CoNiAu2Cu2In2 (P-4m2)

CoNiAu2Cu2In2 was derived from NiAuCuIn (F-43m) by rearranging the Ni and Cu atoms into a pattern of space group P42/mmc, then making a 1 + 1 superlattice of Ni and Co (001) planes.

Method
Structure relaxed by r2SCAN in our DFT code. Also run on that structure: the hybrid HSE06 (our DFT code).

Computing times, on virtual CPUs of a shared AMD EPYC server
Method | k-points | One run
r2SCAN (our DFT code) | 9×9×6 | 3.2 min on 1 CPU
r2SCAN (VASP) | 9×9×6 | not given
mBEEF (VASP) | 9×9×6 | not given
r2SCAN (our DFT code, second run) | 9×9×6 | 2.2 min on 1 CPU
HSE06 (our DFT code) | 9×9×6 | 81 s on 16 CPUs
PBEsol+DMFT (w2dynamics) | 8×8×6 | not given
One run is the wall time to compute the 8-atom cell from scratch, at fixed geometry with those k-points, plus any analysis of its bands, orbitals and charges, which differs between methods. DMFT's k-points and times are for primitive cells, which can have fewer atoms, and one run covers its bands and all the iterations of its loop.

A machine-learned potential finds that this structure, once disturbed, distorts and gains at least 5 meV per atom. r2SCAN tends to overstate a metal's moments. HSE06 tends to make a metal's bands too wide and its moments too large, so a GGA is often nearer to measurement. The density of states is a broadened average over interpolated bands, and can be 20% or more from the value at the Fermi level itself. Bulk CoNiAu2Cu2In2 (1 + 1 superlattice) was computed with parallel spins. At its relaxed geometry under PBEsol, the lower of two antiparallel starts ends about 25 meV per magnetic atom lower, so the moment, gap and stability given are not the ground state's. That test may not hold for r2SCAN, which finds much larger moments.

Properties
Formation energy (eV/atom): r2SCAN gives −0.015
Spin moment per atom (μB): r2SCAN gives 0.22, HSE06 gives 0.25
Volume per atom (Å³): r2SCAN gives 15.06
Density of states within 0.4 eV of E_F (states/eV per atom): r2SCAN gives 0.38, HSE06 gives 0.29

It has no band gap in r2SCAN. It has none in HSE06 either. Local-orbital LDA in the program SIESTA disagrees on the density of states within 0.4 eV of E_F, giving 0.60 states/eV per atom. PBEsol in our DFT code disagrees on the density of states within 0.4 eV of E_F, giving 0.55 states/eV per atom. Dynamical mean-field theory (PBEsol+DMFT in w2dynamics; U = 7.3 eV and J = 0.88 eV on Co d; U = 8.5 eV and J = 0.93 eV on Ni d) describes the paramagnet at 600 K. Such results depend on U and J. The paramagnet is a Fermi liquid. It has a mass enhancement of 1.9 and unscreened d moments of up to 0.8 μB.

Stability
At 0 K, the machine-learned potential MACE-MPA-0 finds it unstable, with imaginary vibration in a supercell of 64 atoms (down to 33i cm⁻¹).

Structure
{"space_group": "P-4m2 (No. 115)", "abc_angstrom": [4.153, 4.153, 6.986], "angles": [90, 90, 90], "sites": [["Co", "1a", 0, 0, 0], ["Cu", "1c", 0.5, 0.5, 0.5], ["Ni", "1d", 0, 0, 0.5], ["Cu", "1b", 0.5, 0.5, 0], ["In", "2g", 0.5, 0, 0.258], ["Au", "2g", 0, 0.5, 0.2492]]}